Relaxed structures: Ru4Pd4Ni

A uniaxial stress strained Ru4Pd4Ni along [001]. Positive strain is tensile. Indices refer to the conventional cell of the ordered crystal (I4/mmm). The atoms and the rest of the lattice relaxed, so that the only stress is the imposed one.

Ru4Pd4Ni (I4/mmm), relaxed in r2SCAN (VASP):
{"group": "I4/mmm", "cell": {"a": 8.154, "c": 3.773}, "sites": [["Ni", "2a", 0, 0, 0], ["Pd", "8h", 0.1651, 0.1651, 0.5], ["Ru", "8i", 0, 0.3448, 0]]}

Ru4Pd4Ni (I4/mmm), +1% uniaxial strain along [001], relaxed in r2SCAN (VASP):
{"group": "I4/mmm", "cell": {"a": 8.125, "c": 3.81}, "sites": [["Ni", "2a", 0, 0, 0], ["Pd", "8h", 0.1653, 0.1653, 0.5], ["Ru", "8i", 0, 0.3446, 0]]}

Ru4Pd4Ni (I4/mmm), +1% uniaxial strain along [001], relaxed in PBEsol (VASP):
{"group": "I4/mmm", "cell": {"a": 8.055, "c": 3.793}, "sites": [["Ni", "2a", 0, 0, 0], ["Pd", "8h", 0.1656, 0.1656, 0.5], ["Ru", "8i", 0, 0.3438, 0]]}

Ru4Pd4Ni (I4/mmm), +2% uniaxial strain along [001], relaxed in r2SCAN (VASP):
{"group": "I4/mmm", "cell": {"a": 8.098, "c": 3.848}, "sites": [["Ni", "2a", 0, 0, 0], ["Pd", "8h", 0.1655, 0.1655, 0.5], ["Ru", "8i", 0, 0.3444, 0]]}

Ru4Pd4Ni (I4/mmm), +2% uniaxial strain along [001], relaxed in PBEsol (VASP):
{"group": "I4/mmm", "cell": {"a": 8.028, "c": 3.83}, "sites": [["Ni", "2a", 0, 0, 0], ["Pd", "8h", 0.1657, 0.1657, 0.5], ["Ru", "8i", 0, 0.3436, 0]]}

Ru4Pd4Ni (I4/mmm), +3% uniaxial strain along [001], relaxed in r2SCAN (VASP):
{"group": "I4/mmm", "cell": {"a": 8.072, "c": 3.886}, "sites": [["Ni", "2a", 0, 0, 0], ["Pd", "8h", 0.1656, 0.1656, 0.5], ["Ru", "8i", 0, 0.3442, 0]]}

Ru4Pd4Ni (I4/mmm), +3% uniaxial strain along [001], relaxed in PBEsol (VASP):
{"group": "I4/mmm", "cell": {"a": 8.003, "c": 3.868}, "sites": [["Ni", "2a", 0, 0, 0], ["Pd", "8h", 0.1659, 0.1659, 0.5], ["Ru", "8i", 0, 0.3434, 0]]}

Ru4Pd4Ni (I4/mmm), +3% uniaxial strain along [001], other dimensions held, relaxed in r2SCAN (VASP):
{"group": "I4/mmm", "cell": {"a": 8.154, "c": 3.886}, "sites": [["Ni", "2a", 0, 0, 0], ["Pd", "8h", 0.1657, 0.1657, 0.5], ["Ru", "8i", 0, 0.3453, 0]]}

Ru4Pd4Ni (I4/mmm), +3% uniaxial strain along [001], other dimensions held, relaxed in PBEsol (VASP):
{"group": "I4/mmm", "cell": {"a": 8.082, "c": 3.868}, "sites": [["Ni", "2a", 0, 0, 0], ["Pd", "8h", 0.166, 0.166, 0.5], ["Ru", "8i", 0, 0.3444, 0]]}
